Relaxed structures: Zn3S2Se

In Zn3S2Se, one Se atom in 8 was replaced by Te or Bi. All runs used one cell of 48 atoms, in which the atoms and the lattice relaxed.

Zn3S2Se (P-4m2), relaxed in HSE06:
{"group": "P-4m2", "cell": {"a": 3.902, "c": 16.535}, "sites": [["S", "2g", 0, 0.5, 0.4197], ["S", "2g", 0, 0.5, 0.7411], ["Se", "2g", 0, 0.5, 0.0891], ["Zn", "1b", 0.5, 0.5, 0], ["Zn", "1d", 0, 0, 0.5], ["Zn", "2e", 0, 0, 0.1784], ["Zn", "2f", 0.5, 0.5, 0.3393]]}

Te substituting for Se in Zn3S2Se (P-4m2), 1 in 8, relaxed in r2SCAN:
48
Lattice="0 7.7887 0 -7.7883 0 0 3.8942 3.8943 16.4573" pbc="T T T"
Zn -3.894 0.093 0.096
Zn -3.894 3.801 0.096
Se -5.865 3.877 1.508
Se -1.923 3.877 1.508
Se -5.865 7.806 1.508
Se -1.923 7.806 1.508
Zn -5.861 1.947 2.987
Zn -1.927 1.947 2.987
Zn -5.841 5.842 2.953
Zn -1.948 5.842 2.953
S -3.894 1.947 4.277
S 0 1.947 4.31
S -3.894 5.842 4.27
S 0 5.842 4.275
Zn -3.894 3.895 5.592
Zn 0 3.903 5.601
Zn -3.894 7.788 5.592
Zn 0 7.78 5.601
S -5.841 3.894 6.907
S -1.948 3.894 6.907
S -5.841 7.789 6.907
S -1.948 7.789 6.907
Zn -1.945 1.947 8.224
Zn 1.945 1.947 8.224
Zn -1.939 5.842 8.214
Zn 1.939 5.842 8.214
S -3.894 5.842 9.504
S 0 5.842 9.537
S -3.894 9.736 9.535
S 0 9.736 9.544
Zn -3.894 3.913 10.824
Zn -3.894 7.77 10.824
Zn 0 3.896 10.857
Zn 0 7.787 10.857
S -1.964 3.915 12.155
S 1.964 3.915 12.155
S -1.964 7.768 12.155
S 1.964 7.768 12.155
Zn -2.026 9.736 13.427
Zn 2.026 9.736 13.427
Zn -1.952 5.842 13.514
Zn 1.952 5.842 13.514
Se -3.894 5.842 14.989
Se 0 5.842 14.985
Se -3.894 9.736 14.984
Te 0 9.736 14.999
Zn 3.894 3.895 16.455
Zn 3.894 7.788 16.455

Te substituting for Se in Zn3S2Se (P-4m2), 1 in 8, relaxed in PBEsol:
48
Lattice="0 7.7412 0 -7.7408 0 0 3.8704 3.8706 16.3607" pbc="T T T"
Zn -3.87 0.094 0.097
Zn -3.87 3.776 0.097
Se -5.831 3.854 1.499
Se -1.91 3.854 1.499
Se -5.831 7.758 1.499
Se -1.91 7.758 1.499
Zn -5.805 5.806 2.939
Zn -1.936 5.806 2.939
Zn -5.826 1.935 2.973
Zn -1.915 1.935 2.973
S -3.87 5.806 4.247
S -3.87 1.935 4.253
S 0 1.935 4.288
S 0 5.806 4.251
Zn -3.87 3.871 5.56
Zn 0 3.88 5.57
Zn -3.87 7.741 5.56
Zn 0 7.732 5.57
S -5.805 3.87 6.868
S -1.936 3.87 6.868
S -5.805 7.742 6.868
S -1.936 7.742 6.868
Zn -1.934 1.935 8.175
Zn 1.934 1.935 8.175
Zn -1.927 5.806 8.166
Zn 1.927 5.806 8.166
S -3.87 5.806 9.448
S 0 5.806 9.481
S -3.87 9.676 9.479
S 0 9.677 9.487
Zn -3.87 3.889 10.76
Zn 0 3.872 10.793
Zn -3.87 7.723 10.76
Zn 0 7.74 10.793
S -1.951 3.891 12.082
S 1.951 3.891 12.082
S -1.951 7.721 12.082
S 1.951 7.721 12.082
Zn -2.013 9.676 13.345
Zn 2.013 9.676 13.345
Zn -1.94 5.806 13.43
Zn 1.94 5.806 13.43
Se -3.87 5.806 14.898
Se 0 5.806 14.894
Se -3.87 9.676 14.894
Te 0 9.676 14.912
Zn -3.87 3.871 16.357
Zn -3.87 7.741 16.357

Te substituting for Se in Zn3S2Se (P-4m2), 1 in 8, relaxed in HSE06:
48
Lattice="0 7.8348 0 -7.8344 0 0 3.9172 3.9174 16.578" pbc="T T T"
Zn -3.917 0.093 0.096
Zn -3.917 3.825 0.096
Se -5.9 3.901 1.516
Se -1.935 3.901 1.516
Se -5.9 7.851 1.516
Se -1.935 7.851 1.516
Zn -5.895 1.959 3.003
Zn -1.939 1.959 3.003
Zn -5.875 5.876 2.97
Zn -1.959 5.876 2.97
S -3.917 1.959 4.305
S 0 1.959 4.337
S -3.917 5.876 4.299
S 0 5.876 4.303
Zn -3.917 3.918 5.631
Zn 0 3.926 5.64
Zn -3.917 7.834 5.631
Zn 0 7.827 5.64
S -5.875 3.917 6.957
S -1.959 3.917 6.957
S -5.875 7.836 6.957
S -1.959 7.836 6.957
Zn -1.957 1.959 8.284
Zn 1.957 1.959 8.284
Zn -1.951 5.876 8.274
Zn 1.951 5.876 8.274
S -3.917 5.876 9.576
S 0 5.876 9.607
S -3.917 9.794 9.606
S 0 9.794 9.615
Zn -3.917 3.936 10.907
Zn 0 3.919 10.939
Zn -3.917 7.816 10.907
Zn 0 7.833 10.939
S -1.975 3.938 12.248
S 1.975 3.938 12.248
S -1.975 7.814 12.248
S 1.975 7.814 12.248
Zn -2.038 9.794 13.531
Zn 2.038 9.794 13.531
Zn -1.963 5.876 13.618
Zn 1.963 5.876 13.618
Se -3.917 5.876 15.1
Se 0 5.876 15.098
Se -3.917 9.794 15.096
Te 0 9.794 15.111
Zn 3.917 3.918 16.576
Zn 3.917 7.834 16.576

Bi substituting for Se in Zn3S2Se (P-4m2), 1 in 8, spin-polarized, relaxed in r2SCAN:
48
Lattice="0 7.7749 0 -7.7299 0 0 3.865 3.8875 16.6573" pbc="T T T"
Zn 0 0.006 0.004
Zn 0 3.882 0.004
Zn -3.865 0.112 0.161
Zn -3.865 3.775 0.161
Se -5.84 3.857 1.559
Se -1.89 3.857 1.559
Se -5.84 7.805 1.559
Se -1.89 7.805 1.559
Zn -5.801 5.831 2.995
Zn -1.929 5.831 2.995
Zn -5.833 1.944 3.057
Zn -1.897 1.944 3.057
S -3.865 1.944 4.34
S -3.865 5.831 4.326
S 0 5.831 4.341
S 0 1.944 4.404
Zn -3.865 3.889 5.658
Zn 0 3.903 5.679
Zn -3.865 7.773 5.658
Zn 0 7.76 5.679
S -5.795 3.885 6.993
S -1.935 3.885 6.993
S -5.795 7.777 6.993
S -1.935 7.777 6.993
Zn -1.929 1.944 8.317
Zn 1.929 1.944 8.317
Zn -1.922 5.831 8.296
Zn 1.922 5.831 8.296
S -3.865 5.831 9.587
S 0 5.831 9.636
S -3.865 9.719 9.644
S 0 9.719 9.659
Zn -3.865 3.919 10.918
Zn -3.865 7.743 10.918
Zn 0 3.897 10.971
Zn 0 7.766 10.971
S -1.959 3.929 12.275
S 1.959 3.929 12.275
S -1.959 7.734 12.275
S 1.959 7.734 12.275
Zn -1.994 9.719 13.507
Zn 1.994 9.719 13.507
Zn -1.936 5.831 13.678
Zn 1.936 5.831 13.678
Se -3.865 5.831 15.175
Se 0 5.831 15.179
Se -3.865 9.719 15.154
Bi 0 9.719 15.225

Bi substituting for Se in Zn3S2Se (P-4m2), 1 in 8, spin-polarized, relaxed in PBEsol:
48
Lattice="0 7.7073 0 -7.701 0 0 3.8505 3.8537 16.5649" pbc="T T T"
Zn -3.851 0.109 0.175
Zn -3.851 3.744 0.175
Se -5.823 3.823 1.549
Se -1.878 3.823 1.549
Se -5.823 7.738 1.549
Se -1.878 7.738 1.549
Zn -5.813 1.927 3.048
Zn -1.888 1.927 3.048
Zn -5.779 5.78 2.984
Zn -1.922 5.78 2.984
S -3.851 1.927 4.314
S -3.851 5.78 4.301
S 0 5.781 4.316
S 0 1.927 4.383
Zn -3.851 3.855 5.63
Zn -3.851 7.706 5.63
Zn 0 3.87 5.653
Zn 0 7.691 5.653
S -5.773 3.851 6.953
S -1.928 3.851 6.953
S -5.773 7.71 6.953
S -1.928 7.71 6.953
Zn -1.923 1.927 8.274
Zn 1.923 1.927 8.274
Zn -1.913 5.781 8.253
Zn 1.913 5.781 8.253
S -3.851 5.781 9.527
S 0 5.78 9.582
S -3.851 9.634 9.588
S 0 9.634 9.603
Zn -3.851 3.887 10.858
Zn 0 3.862 10.914
Zn -3.851 7.674 10.858
Zn 0 7.699 10.914
S -1.952 3.895 12.202
S 1.952 3.895 12.202
S -1.952 7.666 12.202
S 1.952 7.666 12.202
Zn -1.996 9.634 13.438
Zn 1.996 9.634 13.438
Zn -1.932 5.78 13.595
Zn 1.932 5.78 13.595
Se -3.851 5.781 15.085
Se 0 5.78 15.093
Se -3.851 9.634 15.065
Bi 0 9.634 15.118
Zn -3.851 3.853 16.56
Zn -3.851 7.708 16.56
